Relaxed structures: HgCu2SbS4

Superlattices of HgCu2SbS4 and HgCu2SbSe4 were built with (110) interfaces. Each has n planes of S and then n of Se, and n was varied. Indices refer to the conventional cell of the ordered crystal (I-42m). Each stands free: its atoms and lattice relaxed, so the two kinds of layer share one in-plane lattice. The two pure crystals are given unstrained, in the same structure.

HgCu2SbS4 (I-42m), relaxed in PBEsol (VASP):
{"group": "I-42m", "cell": {"a": 5.558, "c": 11.116}, "sites": [["Cu", "4d", 0, 0.5, 0.25], ["Hg", "2a", 0, 0, 0], ["S", "8i", 0.25, 0.25, 0.1471], ["Sb", "2b", 0, 0, 0.5]]}

HgCu2SbS4 (I-42m), relaxed in WC (GPAW):
{"group": "I-42m", "cell": {"a": 5.573, "c": 11.119}, "sites": [["Cu", "4d", 0, 0.5, 0.25], ["Hg", "2a", 0, 0, 0], ["S", "8i", 0.2494, 0.2494, 0.6467], ["Sb", "2b", 0, 0, 0.5]]}

HgCu2SbSe2S2 (Fmm2), 1 + 1 superlattice, relaxed in PBEsol (VASP):
{"group": "Fmm2", "cell": {"a": 7.976, "b": 8.184, "c": 11.32}, "sites": [["Cu", "8b", 0.25, 0.25, 0.2409], ["Hg", "4a", 0, 0, 0.0079], ["S", "8c", 0, 0.2476, 0.1472], ["Sb", "4a", 0, 0, 0.5089], ["Se", "8d", 0.249, 0, 0.3536]]}

HgCu2SbSe2S2 (Fmm2), 1 + 1 superlattice, relaxed in WC (GPAW):
{"group": "Fmm2", "cell": {"a": 7.995, "b": 8.197, "c": 11.327}, "sites": [["Cu", "8b", 0.25, 0.25, 0.241], ["Hg", "4a", 0, 0, 0.0079], ["S", "8c", 0, 0.2482, 0.1469], ["Sb", "4a", 0, 0, 0.5087], ["Se", "8d", 0.2486, 0, 0.3539]]}

HgCu2SbSe2S2 (Cm), 2 + 2 superlattice, relaxed in PBEsol (VASP):
{"group": "Cm", "cell": {"a": 11.392, "b": 8.046, "c": 8.044, "beta": 91.77}, "sites": [["Cu", "4b", 0.2415, 0.2514, 0.2648], ["Cu", "4b", 0.258, 0.2473, 0.7415], ["Hg", "2a", 0.0078, 0, 0.9976], ["Hg", "2a", 0.493, 0, 0.4964], ["S", "2a", 0.1451, 0.5, 0.2586], ["S", "2a", 0.1523, 0, 0.2462], ["S", "4b", 0.3532, 0.2478, 0.5031], ["Sb", "2a", 0.0058, 0.5, 0.0074], ["Sb", "2a", 0.4921, 0.5, 0.4725], ["Se", "2a", 0.1405, 0, 0.7342], ["Se", "2a", 0.1499, 0.5, 0.7475], ["Se", "4b", 0.3541, 0.249, 0.0104]]}

HgCu2SbSe4 (I-42m), relaxed in PBEsol (VASP):
{"group": "I-42m", "cell": {"a": 5.848, "c": 11.613}, "sites": [["Cu", "4d", 0, 0.5, 0.25], ["Hg", "2b", 0, 0, 0.5], ["Sb", "2a", 0, 0, 0], ["Se", "8i", 0.2486, 0.2486, 0.6468]]}
